Relaxed structures: Mg2Si

In Mg2Si, every Mg atom was replaced by Ca or Sr. Each began in the structure of Mg2Si, and the atoms and the lattice relaxed within its symmetry.

Sr2Si (Fm-3m), relaxed in PBEsol (CP2K):
{"group": "Fm-3m", "cell": {"a": 7.568}, "sites": [["Si", "4a", 0, 0, 0], ["Sr", "8c", 0.25, 0.25, 0.25]]}
